Relaxed structures: Mn3N2

The amount of V in Mn3N2 was varied, by putting it in place of one Mn atom (5-fold site) in cells of 25 and 10 atoms. In each cell the atoms and the lattice relaxed.

Mn3N2 (I4/mmm), spin-polarized, not the ground state, relaxed in HSE06:
{"group": "I4/mmm", "cell": {"a": 3.015, "c": 13.086}, "sites": [["Mn", "2a", 0, 0, 0], ["Mn", "4e", 0, 0, 0.3357], ["N", "4e", 0, 0, 0.1544]]}

V substituting for Mn (5-fold site) in Mn3N2 (I4/mmm), 6.67% V, spin-polarized, not the ground state, relaxed in r2SCAN (doubtful):
{"group": "I4", "cell": {"a": 6.495, "c": 12.159}, "sites": [["Mn", "2a", 0, 0, 0.2003], ["Mn", "2a", 0, 0, 0.5345], ["Mn", "8c", 0.0978, 0.7062, 0.6992], ["Mn", "8c", 0.0997, 0.6987, 0.3637], ["Mn", "8c", 0.1007, 0.6979, 0.0357], ["N", "2a", 0, 0, 0.0408], ["N", "2a", 0, 0, 0.3608], ["N", "8c", 0.1004, 0.6999, 0.539], ["N", "8c", 0.1033, 0.6993, 0.8592], ["V", "2a", 0, 0, 0.8766]]}

V substituting for Mn (5-fold site) in Mn3N2 (I4/mmm), 6.67% V, spin-polarized, not the ground state, relaxed in PBEsol (doubtful):
{"group": "I4", "cell": {"a": 6.272, "c": 11.749}, "sites": [["Mn", "2a", 0, 0, 0.199], ["Mn", "2a", 0, 0, 0.5159], ["Mn", "8c", 0.0971, 0.7089, 0.7], ["Mn", "8c", 0.1025, 0.6982, 0.0268], ["Mn", "8c", 0.1053, 0.6981, 0.3765], ["N", "2a", 0, 0, 0.0407], ["N", "2a", 0, 0, 0.3546], ["N", "8c", 0.0998, 0.703, 0.5429], ["N", "8c", 0.1011, 0.6926, 0.8586], ["V", "2a", 0, 0, 0.8706]]}

V substituting for Mn (5-fold site) in Mn3N2 (I4/mmm), 16.7% V, spin-polarized, not the ground state, relaxed in r2SCAN (doubtful):
10
Lattice="-2.9183 2.9183 0 -2.9231 -2.9231 0 -1.4615 -1.4615 6.0809" pbc="T T T"
Mn -2.923 -2.923 0.013
Mn -2.921 -0.002 0.019
N -2.923 -2.923 1.956
Mn -4.382 -1.464 1.993
Mn -1.462 -1.462 2.005
N -2.921 -0.002 1.969
V -2.923 -2.923 3.916
Mn -2.921 -0.002 4.111
N -4.382 -1.464 4.174
N -1.462 -1.462 4.169

V substituting for Mn (5-fold site) in Mn3N2 (I4/mmm), 16.7% V, spin-polarized, not the ground state, relaxed in PBEsol:
10
Lattice="-2.8242 2.8242 0 -2.8235 -2.8235 0 -1.4118 -1.4118 5.8523" pbc="T T T"
Mn -2.824 -2.824 0.006
Mn -2.824 0 0.018
N -2.824 -2.824 1.849
N -2.824 0 1.883
Mn -4.236 -1.411 2.003
Mn -1.412 -1.412 1.984
V -2.824 -2.824 3.823
Mn -2.824 0 3.889
N -4.236 -1.411 3.979
N -1.412 -1.412 3.976
